Relaxed structures: Rb2PoCl6

In Rb2PoCl6, every Po atom was replaced by Ti, Sn or Pb. Each began in the structure of Rb2PoCl6, and the atoms and the lattice relaxed within its symmetry.

Rb2PoCl6 (Fm-3m), relaxed in PBEsol (VASP):
{"group": "Fm-3m", "cell": {"a": 10.308}, "sites": [["Cl", "24e", 0, 0, 0.2517], ["Po", "4a", 0, 0, 0], ["Rb", "8c", 0.25, 0.25, 0.25]]}

Rb2PoCl6 (Fm-3m), relaxed in PBEsol+SOC (our DFT code):
{"group": "Fm-3m", "cell": {"a": 10.33}, "sites": [["Cl", "24e", 0, 0, 0.2524], ["Po", "4a", 0, 0, 0], ["Rb", "8c", 0.25, 0.25, 0.25]]}

Rb2PoCl6 (Fm-3m), relaxed in r2SCAN+SOC (our DFT code):
{"group": "Fm-3m", "cell": {"a": 10.42}, "sites": [["Cl", "24e", 0, 0, 0.2509], ["Po", "4a", 0, 0, 0], ["Rb", "8c", 0.25, 0.25, 0.25]]}

Rb2PoCl6 (Fm-3m), relaxed in MS-B86bl (VASP):
{"group": "Fm-3m", "cell": {"a": 11.016}, "sites": [["Cl", "24e", 0, 0, 0.238], ["Po", "4a", 0, 0, 0], ["Rb", "8c", 0.25, 0.25, 0.25]]}

Rb2PoCl6 (Fm-3m), relaxed in LDA (SIESTA):
{"group": "Fm-3m", "cell": {"a": 9.981}, "sites": [["Cl", "24e", 0, 0, 0.2614], ["Po", "4a", 0, 0, 0], ["Rb", "8c", 0.25, 0.25, 0.25]]}

Rb2TiCl6 (Fm-3m), relaxed in r2SCAN (our DFT code):
{"group": "Fm-3m", "cell": {"a": 10.006}, "sites": [["Cl", "24e", 0, 0, 0.235], ["Rb", "8c", 0.25, 0.25, 0.25], ["Ti", "4a", 0, 0, 0]]}

Rb2TiCl6 (Fm-3m), relaxed in PBEsol+SOC (our DFT code):
{"group": "Fm-3m", "cell": {"a": 9.906}, "sites": [["Cl", "24e", 0, 0, 0.2359], ["Rb", "8c", 0.25, 0.25, 0.25], ["Ti", "4a", 0, 0, 0]]}

Rb2TiCl6 (Fm-3m), relaxed in r2SCAN+SOC (our DFT code):
{"group": "Fm-3m", "cell": {"a": 10.007}, "sites": [["Cl", "24e", 0, 0, 0.2349], ["Rb", "8c", 0.25, 0.25, 0.25], ["Ti", "4a", 0, 0, 0]]}

Rb2TiCl6 (Fm-3m), relaxed in MS-B86bl (VASP):
{"group": "Fm-3m", "cell": {"a": 10.562}, "sites": [["Cl", "24e", 0, 0, 0.2242], ["Rb", "8c", 0.25, 0.25, 0.25], ["Ti", "4a", 0, 0, 0]]}

Rb2SnCl6 (Fm-3m), relaxed in PBEsol+SOC (our DFT code):
{"group": "Fm-3m", "cell": {"a": 10.103}, "sites": [["Cl", "24e", 0, 0, 0.242], ["Rb", "8c", 0.25, 0.25, 0.25], ["Sn", "4a", 0, 0, 0]]}

Rb2SnCl6 (Fm-3m), relaxed in MS-B86bl (VASP):
{"group": "Fm-3m", "cell": {"a": 10.742}, "sites": [["Cl", "24e", 0, 0, 0.2295], ["Rb", "8c", 0.25, 0.25, 0.25], ["Sn", "4a", 0, 0, 0]]}

Rb2PbCl6 (Fm-3m), relaxed in r2SCAN (our DFT code):
{"group": "Fm-3m", "cell": {"a": 10.295}, "sites": [["Cl", "24e", 0, 0, 0.2466], ["Pb", "4a", 0, 0, 0], ["Rb", "8c", 0.25, 0.25, 0.25]]}

Rb2PbCl6 (Fm-3m), relaxed in PBEsol+SOC (our DFT code):
{"group": "Fm-3m", "cell": {"a": 10.203}, "sites": [["Cl", "24e", 0, 0, 0.2481], ["Pb", "4a", 0, 0, 0], ["Rb", "8c", 0.25, 0.25, 0.25]]}

Rb2PbCl6 (Fm-3m), relaxed in r2SCAN+SOC (our DFT code):
{"group": "Fm-3m", "cell": {"a": 10.289}, "sites": [["Cl", "24e", 0, 0, 0.2465], ["Pb", "4a", 0, 0, 0], ["Rb", "8c", 0.25, 0.25, 0.25]]}

Rb2PbCl6 (Fm-3m), relaxed in MS-B86bl (VASP):
{"group": "Fm-3m", "cell": {"a": 10.888}, "sites": [["Cl", "24e", 0, 0, 0.2354], ["Pb", "4a", 0, 0, 0], ["Rb", "8c", 0.25, 0.25, 0.25]]}

Rb2PbCl6 (Fm-3m), held on the lattice of Rb2PoCl6, relaxed in r2SCAN (our DFT code):
{"group": "Fm-3m", "cell": {"a": 10.415}, "sites": [["Cl", "24e", 0, 0, 0.2442], ["Pb", "4a", 0, 0, 0], ["Rb", "8c", 0.25, 0.25, 0.25]]}

Rb2PbCl6 (Fm-3m), held on the lattice of Rb2PoCl6, relaxed in PBEsol (VASP):
{"group": "Fm-3m", "cell": {"a": 10.308}, "sites": [["Cl", "24e", 0, 0, 0.2461], ["Pb", "4a", 0, 0, 0], ["Rb", "8c", 0.25, 0.25, 0.25]]}

Rb2PbCl6 (Fm-3m), held on the lattice of Rb2PoCl6, relaxed in PBEsol+SOC (our DFT code):
{"group": "Fm-3m", "cell": {"a": 10.33}, "sites": [["Cl", "24e", 0, 0, 0.2455], ["Pb", "4a", 0, 0, 0], ["Rb", "8c", 0.25, 0.25, 0.25]]}

Rb2PbCl6 (Fm-3m), held on the lattice of Rb2PoCl6, relaxed in r2SCAN+SOC (our DFT code):
{"group": "Fm-3m", "cell": {"a": 10.421}, "sites": [["Cl", "24e", 0, 0, 0.2439], ["Pb", "4a", 0, 0, 0], ["Rb", "8c", 0.25, 0.25, 0.25]]}

Rb2PbCl6 (Fm-3m), held on the lattice of Rb2PoCl6, relaxed in MS-B86bl (VASP):
{"group": "Fm-3m", "cell": {"a": 11.016}, "sites": [["Cl", "24e", 0, 0, 0.2329], ["Pb", "4a", 0, 0, 0], ["Rb", "8c", 0.25, 0.25, 0.25]]}

Rb2PbCl6 (Fm-3m), held on the lattice of Rb2PoCl6, relaxed in LDA (SIESTA):
{"group": "Fm-3m", "cell": {"a": 9.979}, "sites": [["Cl", "24e", 0, 0, 0.2558], ["Pb", "4a", 0, 0, 0], ["Rb", "8c", 0.25, 0.25, 0.25]]}
